Relaxed structures: In3GaPAs3

In In3GaPAs3, every P atom was replaced by N or Sb. Each began in the structure of In3GaPAs3, and the atoms and the lattice relaxed within its symmetry.

In3GaNAs3 (Pm), relaxed in PBE (VASP):
{"group": "Pm", "cell": {"a": 6.729, "b": 4.065, "c": 7.088, "beta": 90.46}, "sites": [["As", "1a", 0.3769, 0, 0.3344], ["As", "1b", 0.3823, 0.5, 0.8342], ["As", "1b", 0.8522, 0.5, 0.1618], ["Ga", "1b", 0.4848, 0.5, 0.1661], ["In", "1a", 0.5565, 0, 0.6683], ["In", "1a", 0.9824, 0, 0.3689], ["In", "1b", 0.9823, 0.5, 0.7994], ["N", "1a", 0.8846, 0, 0.6669]]}
